Relaxed structures: BaMg2Au

Films of BaMg2Au with (11-20) faces were cut to different thicknesses. Each has the bulk's composition, and bare surfaces. Indices refer to the conventional cell of the ordered crystal (R3m). The in-plane lattice was held at the bulk's, and all atoms relaxed.

BaMg2Au (R3m), relaxed in PBEsol:
{"group": "R3m", "cell": {"a": 4.8, "c": 17.437}, "sites": [["Au", "3a", 0, 0, 0.1887], ["Ba", "3a", 0, 0, 0.9999], ["Mg", "3a", 0, 0, 0.5255], ["Mg", "3a", 0, 0, 0.8034]]}

The (11-20) surface of BaMg2Au (R3m), 4.8 Å film, relaxed in r2SCAN:
8
Lattice="8.1942 -0.0679 0 -2.4522 6.1495 0 0 0 15.3934" pbc="T T F"
Ba 3.165 3.392 6.214
Mg -0.868 2.194 6.321
Mg 0.195 5.708 6.518
Au 5.124 0.687 7.069
Au -0.199 3.796 8.325
Mg 5.519 2.599 8.876
Mg 2.003 5.235 9.073
Ba 0.294 0.351 9.18

The (11-20) surface of BaMg2Au (R3m), 4.8 Å film, relaxed in PBEsol:
8
Lattice="8.031 0.0396 0 -2.3239 6.0051 0 0 0 15.3934" pbc="T T F"
Ba 3.11 3.385 6.215
Mg -0.749 2.061 6.306
Mg 0.209 5.684 6.532
Au 5.051 0.731 7.088
Au -0.126 3.713 8.305
Mg 5.386 2.701 8.861
Mg 2.104 5.083 9.088
Ba 0.256 0.362 9.179

The (11-20) surface of BaMg2Au (R3m), 7.2 Å film, relaxed in r2SCAN:
12
Lattice="8.1942 -0.0679 0 -2.4522 6.1495 0 0 0 17.7868" pbc="T T F"
Ba 3.169 3.192 5.882
Mg -1.119 2.822 6.583
Mg 0.419 5.524 6.694
Au 5.253 0.675 6.822
Ba -0.005 0.196 8.893
Mg 5.086 2.389 8.893
Au -0.089 3.872 8.893
Mg 2.411 5.058 8.893
Au 5.253 0.675 10.964
Mg 0.419 5.524 11.093
Mg -1.119 2.822 11.204
Ba 3.169 3.192 11.904

The (11-20) surface of BaMg2Au (R3m), 7.2 Å film, relaxed in PBEsol:
12
Lattice="8.031 0.0396 0 -2.3239 6.0051 0 0 0 17.7868" pbc="T T F"
Ba 3.152 3.194 5.9
Mg -1.025 2.732 6.563
Mg 0.44 5.483 6.711
Au 5.185 0.704 6.818
Ba -0.034 0.187 8.893
Mg 4.986 2.434 8.893
Au -0.042 3.781 8.893
Mg 2.446 4.952 8.893
Au 5.185 0.704 10.969
Mg 0.44 5.483 11.076
Mg -1.025 2.732 11.223
Ba 3.152 3.194 11.887

The (11-20) surface of BaMg2Au (R3m), 9.6 Å film, relaxed in r2SCAN:
16
Lattice="8.1942 -0.0679 0 -2.4522 6.1495 0 0 0 20.1802" pbc="T T F"
Ba 3.113 3.182 6.206
Mg -1.058 2.797 6.485
Mg 0.426 5.517 6.534
Au 5.28 0.705 6.793
Ba 8.173 -0.052 8.68
Au -0.055 3.823 8.858
Mg 5.466 2.356 8.975
Mg 2.08 5.566 9.004
Mg -0.791 2.525 11.176
Mg 0.143 5.465 11.206
Au 5.268 0.714 11.322
Ba 2.85 3.057 11.5
Au -0.043 3.814 13.387
Mg 5.75 2.408 13.646
Mg 1.813 5.838 13.696
Ba 0.242 0.142 13.975

The (11-20) surface of BaMg2Au (R3m), 9.6 Å film, relaxed in PBEsol:
16
Lattice="8.031 0.0396 0 -2.3239 6.0051 0 0 0 20.1802" pbc="T T F"
Ba 3.07 3.191 6.283
Mg -0.947 2.677 6.461
Mg 0.432 5.482 6.519
Au 5.197 0.744 6.788
Ba 8.004 0.049 8.714
Au 0.029 3.711 8.84
Mg 5.367 2.416 8.974
Mg 2.119 5.489 9.007
Mg -0.735 2.467 11.173
Mg 0.19 5.399 11.207
Au 5.207 0.729 11.34
Ba 2.827 3.032 11.466
Au 0.019 3.726 13.392
Mg 5.609 2.5 13.661
Mg 1.907 5.699 13.719
Ba 0.217 0.169 13.897
